Relaxed structures: MgZn2N2

Films of MgZn2N2 with (10-11) faces were cut to different thicknesses. Each has the bulk's composition, and bare surfaces. Indices refer to the conventional cell of the ordered crystal (P-3m1). The in-plane lattice was held at the bulk's, and all atoms relaxed.

MgZn2N2 (P-3m1), relaxed in HSE06:
{"group": "P-3m1", "cell": {"a": 3.321, "c": 5.718}, "sites": [["Mg", "1a", 0, 0, 0], ["N", "2d", "1/3", "2/3", 0.7649], ["Zn", "2d", "1/3", "2/3", 0.3462]]}

The (10-11) surface of MgZn2N2 (P-3m1), 5.1 Å film, relaxed in HSE06:
10
Lattice="3.3208 0 0 -1.6604 6.4007 0 0 0 17.1885" pbc="T T F"
Mg 1.66 1.482 6.823
Zn 0 5.072 6.751
N 1.66 6.307 6.869
N 0 3.084 7.288
Zn 1.66 3.593 8.366
Zn 0 0.268 8.823
N 1.66 0.777 9.9
N 1.66 3.954 10.32
Mg 0 2.378 10.366
Zn 0 5.189 10.437

The (10-11) surface of MgZn2N2 (P-3m1), 5.1 Å film, relaxed in PBEsol:
10
Lattice="3.3064 0 0 -1.6532 6.3862 0 0 0 17.1885" pbc="T T F"
Zn 0 5.057 6.792
Mg 1.653 1.48 6.863
N 1.653 6.278 6.885
N 0 3.076 7.298
Zn 1.653 3.621 8.358
Zn 0 0.231 8.83
N 1.653 0.776 9.891
Mg 0 2.371 10.326
N 1.653 3.96 10.304
Zn 0 5.181 10.396

The (10-11) surface of MgZn2N2 (P-3m1), 5.1 Å film, relaxed in r2SCAN:
10
Lattice="3.3094 0 0 -1.6547 6.4043 0 0 0 17.1885" pbc="T T F"
Mg 1.655 1.489 6.83
Zn 0 5.079 6.776
N 1.655 6.316 6.88
N 0 3.093 7.285
Zn 1.655 3.612 8.358
Zn 0 0.251 8.831
N 1.655 0.77 9.903
N 1.655 3.951 10.308
Mg 0 2.374 10.358
Zn 0 5.188 10.412

The (10-11) surface of MgZn2N2 (P-3m1), 5.1 Å film, relaxed in r2SCAN+D3(BJ):
10
Lattice="3.2953 0 0 -1.6476 6.3602 0 0 0 17.1885" pbc="T T F"
Mg 1.648 1.487 6.819
Zn 0 5.041 6.773
N 1.648 6.276 6.872
N 0 3.066 7.285
Zn 1.648 3.582 8.369
Zn 0 0.254 8.82
N 1.648 0.771 9.903
N 1.648 3.92 10.316
Mg 0 2.35 10.37
Zn 0 5.155 10.415

The (10-11) surface of MgZn2N2 (P-3m1), 7.7 Å film, relaxed in HSE06:
15
Lattice="3.3208 0 0 -1.6604 6.4007 0 0 0 19.748" pbc="T T F"
Zn 0 5.007 6.65
N 1.66 6.053 7.003
Mg 1.66 1.387 7.303
N 0 2.961 7.491
Zn 1.66 3.861 8.18
Zn 1.66 6.338 9.011
N 1.66 0.948 9.574
Mg 0 2.574 9.874
N 1.66 4.199 10.174
Zn 0 5.21 10.737
Zn 1.66 1.287 11.568
N 0 2.186 12.257
Mg 1.66 3.76 12.445
N 0 5.496 12.745
Zn 0 0.14 13.098

The (10-11) surface of MgZn2N2 (P-3m1), 7.7 Å film, relaxed in PBEsol:
15
Lattice="3.3064 0 0 -1.6532 6.3862 0 0 0 19.748" pbc="T T F"
Zn 0 5.01 6.701
N 1.653 6.084 6.998
Mg 1.653 1.386 7.28
N 0 2.973 7.485
Zn 1.653 3.853 8.193
Zn 1.653 6.313 9.01
N 1.653 0.948 9.571
Mg 0 2.568 9.874
N 1.653 4.188 10.177
Zn 0 5.209 10.738
Zn 1.653 1.283 11.555
N 0 2.163 12.263
Mg 1.653 3.75 12.468
N 0 5.438 12.75
Zn 0 0.125 13.047

The (10-11) surface of MgZn2N2 (P-3m1), 7.7 Å film, relaxed in r2SCAN:
15
Lattice="3.3094 0 0 -1.6547 6.4043 0 0 0 19.748" pbc="T T F"
Zn 0 5.027 6.683
N 1.655 6.096 7.002
Mg 1.655 1.396 7.286
N 0 2.976 7.493
Zn 1.655 3.87 8.184
Zn 1.655 6.339 9.013
N 1.655 0.957 9.571
Mg 0 2.575 9.874
N 1.655 4.193 10.177
Zn 0 5.216 10.735
Zn 1.655 1.28 11.564
N 0 2.175 12.255
Mg 1.655 3.755 12.462
N 0 5.459 12.746
Zn 0 0.123 13.065

The (10-11) surface of MgZn2N2 (P-3m1), 7.7 Å film, relaxed in r2SCAN+D3(BJ):
15
Lattice="3.2953 0 0 -1.6476 6.3602 0 0 0 19.748" pbc="T T F"
Zn 0 4.98 6.677
N 1.648 6.061 6.999
Mg 1.648 1.378 7.274
N 0 2.952 7.481
Zn 1.648 3.84 8.188
Zn 1.648 6.29 9.01
N 1.648 0.954 9.574
Mg 0 2.557 9.874
N 1.648 4.161 10.174
Zn 0 5.185 10.738
Zn 1.648 1.275 11.56
N 0 2.163 12.267
Mg 1.648 3.736 12.474
N 0 5.414 12.749
Zn 0 0.135 13.071

The (10-11) surface of MgZn2N2 (P-3m1), 10.2 Å film, relaxed in HSE06:
20
Lattice="3.3208 0 0 -1.6604 6.4007 0 0 0 22.3075" pbc="T T F"
Zn 0 5.18 6.578
N 0 0.002 6.738
Mg 1.66 1.586 6.696
N 0 3.189 7.114
Zn 1.66 3.742 8.156
Zn 0 0.319 8.702
N 1.66 0.929 9.706
Mg 0 2.546 10.136
N 1.66 4.127 10.075
Zn 0 5.337 10.43
Zn 1.66 1.097 11.877
N 0 2.307 12.232
Mg 1.66 3.888 12.171
N 0 5.505 12.601
Zn 1.66 6.115 13.606
Zn 0 2.692 14.151
N 1.66 3.246 15.193
N 0 0.031 15.569
Mg 0 4.848 15.612
Zn 1.66 1.254 15.729

The (10-11) surface of MgZn2N2 (P-3m1), 10.2 Å film, relaxed in PBEsol:
20
Lattice="3.3064 0 0 -1.6532 6.3862 0 0 0 22.3075" pbc="T T F"
Zn 0 5.146 6.65
Mg 1.653 1.561 6.793
N 1.653 6.351 6.794
N 0 3.16 7.172
Zn 1.653 3.765 8.179
Zn 0 0.249 8.752
N 1.653 0.924 9.711
Mg 0 2.537 10.1
N 1.653 4.13 10.094
Zn 0 5.323 10.45
Zn 1.653 1.097 11.857
N 0 2.29 12.214
Mg 1.653 3.882 12.207
N 0 5.496 12.596
Zn 1.653 6.171 13.555
Zn 0 2.654 14.129
N 1.653 3.26 15.136
N 0 0.069 15.514
Mg 0 4.858 15.514
Zn 1.653 1.274 15.657

The (10-11) surface of MgZn2N2 (P-3m1), 10.2 Å film, relaxed in r2SCAN:
20
Lattice="3.3094 0 0 -1.6547 6.4043 0 0 0 22.3075" pbc="T T F"
Zn 0 5.192 6.614
Mg 1.655 1.598 6.722
N 0 0.011 6.76
N 0 3.201 7.131
Zn 1.655 3.772 8.162
Zn 0 0.302 8.719
N 1.655 0.93 9.714
Mg 0 2.547 10.122
N 1.655 4.13 10.082
Zn 0 5.344 10.43
Zn 1.655 1.093 11.878
N 0 2.308 12.225
Mg 1.655 3.891 12.185
N 0 5.508 12.594
Zn 1.655 6.136 13.589
Zn 0 2.666 14.145
N 1.655 3.237 15.177
N 0 0.023 15.548
Mg 0 4.84 15.586
Zn 1.655 1.246 15.693

The (10-11) surface of MgZn2N2 (P-3m1), 10.2 Å film, relaxed in r2SCAN+D3(BJ):
20
Lattice="3.2953 0 0 -1.6476 6.3602 0 0 0 22.3075" pbc="T T F"
Zn 0 5.136 6.621
Mg 1.648 1.574 6.739
N 1.648 6.354 6.769
N 0 3.155 7.146
Zn 1.648 3.74 8.174
Zn 0 0.283 8.727
N 1.648 0.929 9.714
Mg 0 2.525 10.121
N 1.648 4.102 10.087
Zn 0 5.308 10.436
Zn 1.648 1.085 11.872
N 0 2.291 12.221
Mg 1.648 3.868 12.187
N 0 5.464 12.593
Zn 1.648 6.11 13.581
Zn 0 2.654 14.134
N 1.648 3.239 15.162
N 0 0.04 15.538
Mg 0 4.819 15.568
Zn 1.648 1.257 15.686

The (10-11) surface of MgZn2N2 (P-3m1), 12.8 Å film, relaxed in HSE06:
25
Lattice="3.3208 0 0 -1.6604 6.4007 0 0 0 24.867" pbc="T T F"
Zn 0 5.175 6.596
Mg 1.66 1.581 6.762
N 1.66 6.388 6.757
N 0 3.189 7.175
Zn 1.66 3.769 8.196
Zn 0 0.289 8.721
N 1.66 0.908 9.657
Mg 0 2.62 10.127
N 1.66 4.095 10.148
Zn 0 5.29 10.509
Zn 1.66 1.195 11.662
N 0 2.203 12.265
Mg 1.66 3.861 12.433
N 0 5.518 12.602
Zn 0 0.126 13.205
Zn 0 2.431 14.358
N 1.66 3.627 14.719
Mg 0 5.101 14.74
N 0 0.412 15.21
Zn 1.66 1.031 16.146
Zn 1.66 3.953 16.671
N 0 4.533 17.692
N 1.66 1.333 18.11
Mg 1.66 6.14 18.105
Zn 0 2.546 18.27

The (10-11) surface of MgZn2N2 (P-3m1), 12.8 Å film, relaxed in PBEsol:
25
Lattice="3.3064 0 0 -1.6532 6.3862 0 0 0 24.867" pbc="T T F"
Zn 0 5.051 6.697
N 1.653 6.204 6.906
Mg 1.653 1.457 7.066
N 0 3.055 7.351
Zn 1.653 3.806 8.223
Zn 0 0.065 8.881
N 1.653 0.924 9.641
Mg 0 2.572 10.01
N 1.653 4.135 10.173
Zn 0 5.254 10.598
Zn 1.653 1.199 11.651
N 0 2.209 12.224
Mg 1.653 3.852 12.433
N 0 5.494 12.643
Zn 0 0.118 13.216
Zn 0 2.45 14.269
N 1.653 3.569 14.694
Mg 0 5.132 14.857
N 0 0.394 15.226
Zn 1.653 1.252 15.986
Zn 1.653 3.898 16.644
N 0 4.648 17.516
Mg 1.653 6.247 17.801
N 1.653 1.499 17.961
Zn 0 2.652 18.17

The (10-11) surface of MgZn2N2 (P-3m1), 12.8 Å film, relaxed in r2SCAN:
25
Lattice="3.3094 0 0 -1.6547 6.4043 0 0 0 24.867" pbc="T T F"
Zn 0 5.176 6.638
Mg 1.655 1.583 6.815
N 1.655 6.386 6.792
N 0 3.188 7.208
Zn 1.655 3.805 8.204
Zn 0 0.249 8.755
N 1.655 0.918 9.665
Mg 0 2.616 10.101
N 1.655 4.109 10.154
Zn 0 5.299 10.523
Zn 1.655 1.197 11.67
N 0 2.218 12.257
Mg 1.655 3.863 12.433
N 0 5.508 12.61
Zn 0 0.124 13.197
Zn 0 2.427 14.344
N 1.655 3.616 14.713
Mg 0 5.11 14.766
N 0 0.403 15.202
Zn 1.655 1.072 16.112
Zn 1.655 3.92 16.663
N 0 4.537 17.659
N 1.655 1.34 18.075
Mg 1.655 6.142 18.052
Zn 0 2.549 18.229

The (10-11) surface of MgZn2N2 (P-3m1), 12.8 Å film, relaxed in r2SCAN+D3(BJ):
25
Lattice="3.2953 0 0 -1.6476 6.3602 0 0 0 24.867" pbc="T T F"
Zn 0 5.109 6.652
N 1.648 6.31 6.817
Mg 1.648 1.547 6.86
N 0 3.13 7.238
Zn 1.648 3.774 8.22
Zn 0 0.21 8.779
N 1.648 0.919 9.668
Mg 0 2.585 10.094
N 1.648 4.084 10.163
Zn 0 5.258 10.538
Zn 1.648 1.187 11.67
N 0 2.207 12.253
Mg 1.648 3.836 12.433
N 0 5.465 12.614
Zn 0 0.126 13.197
Zn 0 2.414 14.329
N 1.648 3.589 14.704
Mg 0 5.087 14.773
N 0 0.393 15.199
Zn 1.648 1.102 16.088
Zn 1.648 3.898 16.647
N 0 4.542 17.629
Mg 1.648 6.125 18.007
N 1.648 1.363 18.05
Zn 0 2.564 18.215
